Relaxed structures: Cd4S3Se

Biaxial strain was applied to Cd4S3Se in the (001) plane. Positive strain is tensile. The atoms and the rest of the lattice relaxed, so that the only stress is the imposed one.

Cd4S3Se (Pmm2), relaxed in PBE (our DFT code):
{"group": "Pmm2", "cell": {"a": 4.238, "b": 8.481, "c": 5.988}, "sites": [["Cd", "1a", 0, 0, 0.018], ["Cd", "1b", 0, 0.5, 0.9945], ["Cd", "2h", 0.5, 0.2579, 0.494], ["S", "1d", 0.5, 0.5, 0.7506], ["S", "2g", 0, 0.2552, 0.2499], ["Se", "1c", 0.5, 0, 0.7492]]}

Cd4S3Se (Pmm2), -0.8% biaxial strain in the (001) plane, relaxed in PBE (our DFT code):
{"group": "Pmm2", "cell": {"a": 4.204, "b": 8.413, "c": 6.055}, "sites": [["Cd", "1a", 0, 0, 0.0179], ["Cd", "1b", 0, 0.5, 0.9944], ["Cd", "2h", 0.5, 0.2579, 0.4941], ["S", "1d", 0.5, 0.5, 0.7505], ["S", "2g", 0, 0.2553, 0.2498], ["Se", "1c", 0.5, 0, 0.7493]]}

Cd4S3Se (Pmm2), -0.8% biaxial strain in the (001) plane, relaxed in PBEsol (VASP):
{"group": "Pmm2", "cell": {"a": 4.137, "b": 8.279, "c": 5.958}, "sites": [["Cd", "1a", 0, 0, 0.0183], ["Cd", "1b", 0, 0.5, 0.9941], ["Cd", "2h", 0.5, 0.2579, 0.494], ["S", "1d", 0.5, 0.5, 0.7507], ["S", "2g", 0, 0.2555, 0.2498], ["Se", "1c", 0.5, 0, 0.7492]]}

Cd4S3Se (Pmm2), +0.8% biaxial strain in the (001) plane, relaxed in PBE (our DFT code):
{"group": "Pmm2", "cell": {"a": 4.271, "b": 8.549, "c": 5.92}, "sites": [["Cd", "1a", 0, 0, 0.018], ["Cd", "1b", 0, 0.5, 0.9947], ["Cd", "2h", 0.5, 0.258, 0.4939], ["S", "1d", 0.5, 0.5, 0.7507], ["S", "2g", 0, 0.2551, 0.2499], ["Se", "1c", 0.5, 0, 0.749]]}

Cd4S3Se (Pmm2), +0.8% biaxial strain in the (001) plane, relaxed in PBEsol (VASP):
{"group": "Pmm2", "cell": {"a": 4.204, "b": 8.412, "c": 5.819}, "sites": [["Cd", "1a", 0, 0, 0.0185], ["Cd", "1b", 0, 0.5, 0.9944], ["Cd", "2h", 0.5, 0.258, 0.4938], ["S", "1d", 0.5, 0.5, 0.751], ["S", "2g", 0, 0.2552, 0.2499], ["Se", "1c", 0.5, 0, 0.7489]]}

Cd4S3Se (Pmm2), +1.6% biaxial strain in the (001) plane, relaxed in PBE (our DFT code):
{"group": "Pmm2", "cell": {"a": 4.305, "b": 8.617, "c": 5.852}, "sites": [["Cd", "1a", 0, 0, 0.0181], ["Cd", "1b", 0, 0.5, 0.9948], ["Cd", "2h", 0.5, 0.258, 0.4938], ["S", "1d", 0.5, 0.5, 0.7508], ["S", "2g", 0, 0.255, 0.2499], ["Se", "1c", 0.5, 0, 0.7489]]}

Cd4S3Se (Pmm2), +1.6% biaxial strain in the (001) plane, relaxed in PBEsol (VASP):
{"group": "Pmm2", "cell": {"a": 4.237, "b": 8.479, "c": 5.747}, "sites": [["Cd", "1a", 0, 0, 0.0185], ["Cd", "1b", 0, 0.5, 0.9946], ["Cd", "2h", 0.5, 0.258, 0.4937], ["S", "1d", 0.5, 0.5, 0.7511], ["S", "2g", 0, 0.255, 0.2499], ["Se", "1c", 0.5, 0, 0.7487]]}

Cd4S3Se (Pmm2), +1.6% biaxial strain in the (001) plane, relaxed in r2SCAN (our DFT code):
{"group": "Pmm2", "cell": {"a": 4.269, "b": 8.543, "c": 5.789}, "sites": [["Cd", "1a", 0, 0, 0.0186], ["Cd", "1b", 0, 0.5, 0.9944], ["Cd", "2h", 0.5, 0.2578, 0.4938], ["S", "1d", 0.5, 0.5, 0.7508], ["S", "2g", 0, 0.2551, 0.2499], ["Se", "1c", 0.5, 0, 0.749]]}

Cd4S3Se (Pmm2), +1.6% biaxial strain in the (001) plane, other dimensions held, relaxed in PBE (our DFT code):
{"group": "Pmm2", "cell": {"a": 4.305, "b": 8.617, "c": 5.988}, "sites": [["Cd", "1a", 0, 0, 0.0174], ["Cd", "1b", 0, 0.5, 0.995], ["Cd", "2h", 0.5, 0.258, 0.4941], ["S", "1d", 0.5, 0.5, 0.7505], ["S", "2g", 0, 0.255, 0.2499], ["Se", "1c", 0.5, 0, 0.7492]]}

Cd4S3Se (Pmm2), +1.6% biaxial strain in the (001) plane, other dimensions held, relaxed in PBEsol (VASP):
{"group": "Pmm2", "cell": {"a": 4.237, "b": 8.479, "c": 5.89}, "sites": [["Cd", "1a", 0, 0, 0.018], ["Cd", "1b", 0, 0.5, 0.9946], ["Cd", "2h", 0.5, 0.258, 0.4939], ["S", "1d", 0.5, 0.5, 0.7507], ["S", "2g", 0, 0.2551, 0.2499], ["Se", "1c", 0.5, 0, 0.7491]]}
